Relaxed structures: W5Mo

Films of W5Mo with (110) faces were cut to different thicknesses. Each has the bulk's composition, and bare surfaces. Indices refer to the conventional cell of the ordered crystal (C2/m). On the cubic axes of the simpler crystal in which Mo and W aren't told apart, (110) is of the type {310}. The in-plane lattice was held at the bulk's, and all atoms relaxed.

W5Mo (C2/m), relaxed in r2SCAN:
{"group": "C2/m", "cell": {"a": 10.003, "b": 3.167, "c": 6.336, "beta": 108.46}, "sites": [["Mo", "2c", 0, 0, 0.5], ["W", "2a", 0, 0, 0], ["W", "4i", 0.1664, 0.5, 0.3335], ["W", "4i", 0.1668, 0.5, 0.8331]]}

The (110) surface of W5Mo (C2/m), 6.0 Å film, relaxed in r2SCAN:
12
Lattice="6.3356 -0.0002 0 -1.5831 5.002 0 0 0 17.9826" pbc="T T F"
W 1.577 0.906 6.709
W 4.764 0.963 6.719
W 4.755 4.041 7.503
Mo 1.584 4.078 7.462
W 0.011 2.02 8.462
W 3.163 2.028 8.458
W 0.006 4.972 9.525
W 3.158 4.981 9.521
Mo 1.585 2.923 10.521
W 4.75 2.96 10.48
W -0.012 1.036 11.264
W 3.176 1.092 11.273

The (110) surface of W5Mo (C2/m), 6.0 Å film, relaxed in PBEsol:
12
Lattice="6.3018 0 0 -1.5745 4.9796 0 0 0 17.9826" pbc="T T F"
W 1.567 0.926 6.718
W 4.742 0.993 6.731
W 4.731 4.017 7.497
Mo 1.572 4.057 7.46
W 0.015 2.019 8.483
W 3.145 2.026 8.476
W 0.008 4.944 9.507
W 3.138 4.95 9.499
Mo 1.581 2.913 10.523
W 4.724 2.953 10.486
W -0.015 0.996 11.252
W 3.16 1.064 11.265

The (110) surface of W5Mo (C2/m), 9.0 Å film, relaxed in r2SCAN:
18
Lattice="6.3356 -0.0002 0 -1.5831 5.002 0 0 0 20.9712" pbc="T T F"
W 1.581 0.933 6.688
W 4.76 0.975 6.696
Mo 1.583 4.072 7.456
W 4.752 4.052 7.491
W 0.006 2.02 8.466
W 3.162 2.023 8.467
W 4.751 0.002 9.493
W 0.003 5 9.496
Mo 1.585 3 10.486
W 4.753 3 10.486
W 0.002 0.996 11.478
W 3.166 1 11.475
W 0.007 3.976 12.505
W 3.164 3.979 12.505
Mo 1.586 1.927 13.515
W 4.753 1.948 13.48
W -0.007 0.022 14.275
W 3.172 0.064 14.283

The (110) surface of W5Mo (C2/m), 9.0 Å film, relaxed in PBEsol:
18
Lattice="6.3018 0 0 -1.5745 4.9796 0 0 0 20.9712" pbc="T T F"
W 1.574 0.939 6.708
W 4.732 0.977 6.717
Mo 1.575 4.046 7.47
W 4.727 4.026 7.499
W 0.007 2.018 8.48
W 3.144 2.02 8.481
W 4.725 0.001 9.496
W 0.004 4.978 9.499
Mo 1.576 2.986 10.486
W 4.727 2.986 10.486
W 0.002 0.992 11.475
W 3.149 0.995 11.473
W 0.009 3.953 12.49
W 3.146 3.955 12.491
Mo 1.578 1.927 13.501
W 4.728 1.947 13.472
W -0.005 0.016 14.254
W 3.153 0.054 14.263

The (110) surface of W5Mo (C2/m), 12.0 Å film, relaxed in r2SCAN:
24
Lattice="6.3356 -0.0002 0 -1.5831 5.002 0 0 0 23.9598" pbc="T T F"
W 1.584 0.929 6.677
W 4.76 0.964 6.684
Mo 1.585 4.073 7.455
W 4.753 4.051 7.489
W 0.007 2.011 8.459
W 3.166 2.015 8.462
W 0.005 4.987 9.487
W 3.169 4.993 9.487
Mo 1.584 2.985 10.473
W 4.754 2.986 10.478
W 0.003 0.993 11.479
W 3.166 0.995 11.479
W 0.004 4.004 12.481
W 3.167 4.005 12.481
Mo 1.585 2.013 13.487
W 4.751 2.012 13.482
W 0.001 0.005 14.473
W 3.164 0.011 14.473
W 0.003 2.984 15.498
W 3.162 2.987 15.5
Mo 1.584 0.925 16.504
W 4.752 0.947 16.471
W 4.746 4.034 17.275
W 1.586 4.069 17.283

The (110) surface of W5Mo (C2/m), 12.0 Å film, relaxed in PBEsol:
24
Lattice="6.3018 0 0 -1.5745 4.9796 0 0 0 23.9598" pbc="T T F"
W 1.576 0.934 6.704
W 4.731 0.968 6.713
Mo 1.577 4.045 7.476
W 4.728 4.024 7.504
W 0.008 2.008 8.482
W 3.147 2.012 8.484
W 0.005 4.966 9.496
W 3.151 4.972 9.496
Mo 1.576 2.97 10.48
W 4.729 2.972 10.485
W 0.003 0.989 11.485
W 3.148 0.99 11.483
W 0.005 3.986 12.477
W 3.149 3.987 12.475
Mo 1.577 2.006 13.48
W 4.726 2.004 13.474
W 0.002 0.005 14.463
W 3.148 0.011 14.464
W 0.005 2.965 15.476
W 3.145 2.968 15.478
Mo 1.576 0.931 16.484
W 4.727 0.953 16.456
W 4.723 4.009 17.247
W 1.576 4.042 17.256
